Relaxed structures: B4PAsSb2

Hydrostatic pressure was applied to B4PAsSb2. The atoms and the lattice relaxed at each pressure.

B4PAsSb2 (Pmm2), relaxed in r2SCAN+D4 (VASP):
{"group": "Pmm2", "cell": {"a": 3.489, "b": 3.492, "c": 9.933}, "sites": [["As", "1b", 0, 0.5, 0.1114], ["B", "1a", 0, 0, 0.5023], ["B", "1a", 0, 0, 0.9922], ["B", "1d", 0.5, 0.5, 0.2276], ["B", "1d", 0.5, 0.5, 0.7781], ["P", "1c", 0.5, 0, 0.884], ["Sb", "1b", 0, 0.5, 0.6383], ["Sb", "1c", 0.5, 0, 0.366]]}

B4PAsSb2 (Pmm2), at 3 GPa, relaxed in r2SCAN (VASP):
{"group": "Pmm2", "cell": {"a": 3.474, "b": 3.477, "c": 9.894}, "sites": [["As", "1b", 0, 0.5, 0.1114], ["B", "1a", 0, 0, 0.5023], ["B", "1a", 0, 0, 0.9921], ["B", "1d", 0.5, 0.5, 0.2275], ["B", "1d", 0.5, 0.5, 0.7783], ["P", "1c", 0.5, 0, 0.8841], ["Sb", "1b", 0, 0.5, 0.6384], ["Sb", "1c", 0.5, 0, 0.3659]]}

B4PAsSb2 (Pmm2), at 3 GPa, relaxed in PBEsol (VASP):
{"group": "Pmm2", "cell": {"a": 3.462, "b": 3.466, "c": 9.858}, "sites": [["As", "1b", 0, 0.5, 0.1109], ["B", "1a", 0, 0, 0.5025], ["B", "1a", 0, 0, 0.9916], ["B", "1d", 0.5, 0.5, 0.227], ["B", "1d", 0.5, 0.5, 0.7792], ["P", "1c", 0.5, 0, 0.8842], ["Sb", "1b", 0, 0.5, 0.6389], ["Sb", "1c", 0.5, 0, 0.3658]]}

B4PAsSb2 (Pmm2), at 3 GPa, relaxed in r2SCAN+D4 (VASP):
{"group": "Pmm2", "cell": {"a": 3.462, "b": 3.466, "c": 9.861}, "sites": [["As", "1b", 0, 0.5, 0.1113], ["B", "1a", 0, 0, 0.5023], ["B", "1a", 0, 0, 0.9921], ["B", "1d", 0.5, 0.5, 0.2273], ["B", "1d", 0.5, 0.5, 0.7786], ["P", "1c", 0.5, 0, 0.8841], ["Sb", "1b", 0, 0.5, 0.6385], ["Sb", "1c", 0.5, 0, 0.3658]]}

B4PAsSb2 (Pmm2), at 6 GPa, relaxed in r2SCAN (VASP):
{"group": "Pmm2", "cell": {"a": 3.45, "b": 3.453, "c": 9.827}, "sites": [["As", "1b", 0, 0.5, 0.1112], ["B", "1a", 0, 0, 0.5023], ["B", "1a", 0, 0, 0.992], ["B", "1d", 0.5, 0.5, 0.2272], ["B", "1d", 0.5, 0.5, 0.7788], ["P", "1c", 0.5, 0, 0.8841], ["Sb", "1b", 0, 0.5, 0.6386], ["Sb", "1c", 0.5, 0, 0.3658]]}

B4PAsSb2 (Pmm2), at 6 GPa, relaxed in PBEsol (VASP):
{"group": "Pmm2", "cell": {"a": 3.438, "b": 3.442, "c": 9.791}, "sites": [["As", "1b", 0, 0.5, 0.1107], ["B", "1a", 0, 0, 0.5025], ["B", "1a", 0, 0, 0.9915], ["B", "1d", 0.5, 0.5, 0.2267], ["B", "1d", 0.5, 0.5, 0.7797], ["P", "1c", 0.5, 0, 0.8842], ["Sb", "1b", 0, 0.5, 0.6391], ["Sb", "1c", 0.5, 0, 0.3656]]}

B4PAsSb2 (Pmm2), at 6 GPa, relaxed in r2SCAN+D4 (VASP):
{"group": "Pmm2", "cell": {"a": 3.438, "b": 3.442, "c": 9.796}, "sites": [["As", "1b", 0, 0.5, 0.1111], ["B", "1a", 0, 0, 0.5024], ["B", "1a", 0, 0, 0.9919], ["B", "1d", 0.5, 0.5, 0.227], ["B", "1d", 0.5, 0.5, 0.779], ["P", "1c", 0.5, 0, 0.8842], ["Sb", "1b", 0, 0.5, 0.6387], ["Sb", "1c", 0.5, 0, 0.3657]]}

B4PAsSb2 (Pmm2), at 12 GPa, relaxed in r2SCAN (VASP):
{"group": "Pmm2", "cell": {"a": 3.406, "b": 3.41, "c": 9.709}, "sites": [["As", "1b", 0, 0.5, 0.1109], ["B", "1a", 0, 0, 0.5024], ["B", "1a", 0, 0, 0.9917], ["B", "1d", 0.5, 0.5, 0.2266], ["B", "1d", 0.5, 0.5, 0.7796], ["P", "1c", 0.5, 0, 0.8843], ["Sb", "1b", 0, 0.5, 0.6389], ["Sb", "1c", 0.5, 0, 0.3656]]}

B4PAsSb2 (Pmm2), at 12 GPa, relaxed in PBEsol (VASP):
{"group": "Pmm2", "cell": {"a": 3.396, "b": 3.399, "c": 9.669}, "sites": [["As", "1b", 0, 0.5, 0.1103], ["B", "1a", 0, 0, 0.5026], ["B", "1a", 0, 0, 0.9911], ["B", "1d", 0.5, 0.5, 0.226], ["B", "1d", 0.5, 0.5, 0.7806], ["P", "1c", 0.5, 0, 0.8844], ["Sb", "1b", 0, 0.5, 0.6395], ["Sb", "1c", 0.5, 0, 0.3654]]}

B4PAsSb2 (Pmm2), at 12 GPa, relaxed in r2SCAN+D4 (VASP):
{"group": "Pmm2", "cell": {"a": 3.396, "b": 3.4, "c": 9.68}, "sites": [["As", "1b", 0, 0.5, 0.1108], ["B", "1a", 0, 0, 0.5025], ["B", "1a", 0, 0, 0.9917], ["B", "1d", 0.5, 0.5, 0.2264], ["B", "1d", 0.5, 0.5, 0.7798], ["P", "1c", 0.5, 0, 0.8843], ["Sb", "1b", 0, 0.5, 0.639], ["Sb", "1c", 0.5, 0, 0.3655]]}
